Crystal record: RuNbN (P3m1)

This crystal was derived from TaNbN (P3m1; itself made from Ta2N by substitution) by replacing Ta by Ru.

Method
PBEsol: plane-wave DFT (GPAW), gave the structure
MACE-MPA-0: machine-learned potential, relaxed for itself
PBE: plane-wave DFT (VASP), relaxed for itself

Computing times, on virtual CPUs of a shared server
Method | k-points | One run
PBEsol (GPAW) | 15×15×8 | 2.8 min on 2 CPUs
PBE (VASP) | 15×15×8 | not given
r2SCAN (VASP) | 15×15×8 | not given
MACE-MPA-0 | n/a | under 1 s on 1 CPU
One run is the wall time to compute the 3-atom cell from scratch, at fixed geometry with those k-points, plus any analysis of its bands, orbitals and charges, which differs between methods.

A machine-learned potential finds that this structure, once disturbed, distorts and gains at least 14 meV per atom. The density of states is a broadened average over interpolated bands, and can be 20% or more from the value at the Fermi level itself. The Fermi velocity is from interpolated bands, which at times puts it 10 to 20% too low.

Properties
Property | PBEsol | MACE-MPA-0 | PBE
Formation energy (eV/atom) | −0.254 | −0.208 | −0.157
Volume per atom (Å³) | 12.50 | 12.35 | 12.93
Bulk modulus (GPa) | n/a | 212 | n/a
Density of states at E_F (states/eV per atom) | 0.68 | n/a | 0.71
Mean Fermi velocity (10⁵ m/s) | 4.2 | n/a | 4.1

It has no band gap in PBEsol, and the states at the Fermi level are mainly Ru d and Nb d.

Stability
At 0 K, MACE-MPA-0 finds it unstable, with imaginary vibration in a supercell of 24 atoms (down to 47i cm⁻¹).

Structure
The crystal is trigonal (P3m1). Its primitive cell in POSCAR format:
RuNbN
1.0
1.5879 2.7502 0
1.5879 -2.7502 0
0 0 -4.2933
N Nb Ru
1 1 1
Direct
0 0 0.9924
0.3333 0.6667 0.7658
0.6667 0.3333 0.2417